La11Fe4In9 (Cmmm)

The starting structure is that of La11Ni4In9 (Cmmm), with Ni replaced by Fe.

VASP relaxed the atoms and the lattice in PBE, with PBE PAW potentials (Fe_pv, In_d, La), a 520 eV cutoff, Gaussian smearing of 0.1 eV and 2×2×7 k-points along the computed cell's own vectors. The spins are collinear and spin–orbit coupling is left out, so no moment has an orbital part. An atom's moment is the part within a sphere round it, so the atoms' moments needn't add up to the cell's. In a test, such moments on V to Ni lay typically 0.2 to 0.4 μB from measured ordered moments. In a test, a search of spin orders like the one below ended with antiparallel spins for three in four known antiferromagnets, and with parallel ones for seven in eight ferromagnets.

Computing times, on virtual CPUs of a shared Intel Xeon server
Method | k-points | Work | Runs | Total CPU time
PBE (VASP) | 2×2×7 | 1 cell of 24 atoms, relaxed | 6 | 19 h
A total includes any relaxation, mostly from another method's geometry, and further runs for band edges, spin states, other properties or references, whose cells and meshes can differ.

The PBE formation energy is against the pure elements, each relaxed by the same method, and has no fitted corrections. In a test on known compounds, such values lay typically 0.05 eV per atom from measured enthalpies, and over 0.18 in one case of ten. It doesn't show whether the crystal is stable against other compounds.

The crystal is orthorhombic (Cmmm). Its 24-atom cell in POSCAR format:
La11Fe4In9
1.0
7.5579 -11.2593 0
7.5579 11.2593 0
0 0 3.8836
Fe In La
4 9 11
Direct
0.2437 0.4496 0.5
0.7563 0.5504 0.5
0.4496 0.2437 0.5
0.5504 0.7563 0.5
0.8349 0.367 0.5
0.1651 0.633 0.5
0.367 0.8349 0.5
0.633 0.1651 0.5
0.0833 0.2217 0.5
0.9167 0.7783 0.5
0.2217 0.0833 0.5
0.7783 0.9167 0.5
0.5 0.5 0.5
0.3138 0.3138 0
0.6862 0.6862 0
0 0 0
0.0781 0.4177 0
0.9219 0.5823 0
0.4177 0.0781 0
0.5823 0.9219 0
0.8387 0.1613 0
0.1613 0.8387 0
0.6249 0.3751 0
0.3751 0.6249 0

Spin moments in μB, in the same order of atoms:
PBE: 1.94 1.94 1.94 1.94 0.00 0.00 0.00 0.00 0.00 0.00 0.00 0.00 0.00 −0.12 −0.12 0.01 −0.14 −0.14 −0.14 −0.14 −0.01 −0.01 −0.12 −0.12

Property | Method and value
Net spin moment of the 24-atom cell | PBE gives 5.79 μB
Formation energy | PBE gives −0.314 eV/atom
Volume | PBE gives 27.54 Å³ per atom

In PBE the state given has parallel spins, and no gap or one of under 0.1 eV. Its spins started with sizes of 3 μB on Fe. The crystal was first relaxed from a start with parallel spins, and two other patterns of signs were then tried at that geometry. The first state is the one given. The nearest other had antiparallel spins that don't cancel, with a net moment of 2.79 μB for this cell, and lay 12 meV per atom of Fe above it. An order that wasn't tried may lie lower. The relaxation kept the symmetry of the atoms and their starting spins. Any distortions of under 0.02 Å were then averaged out.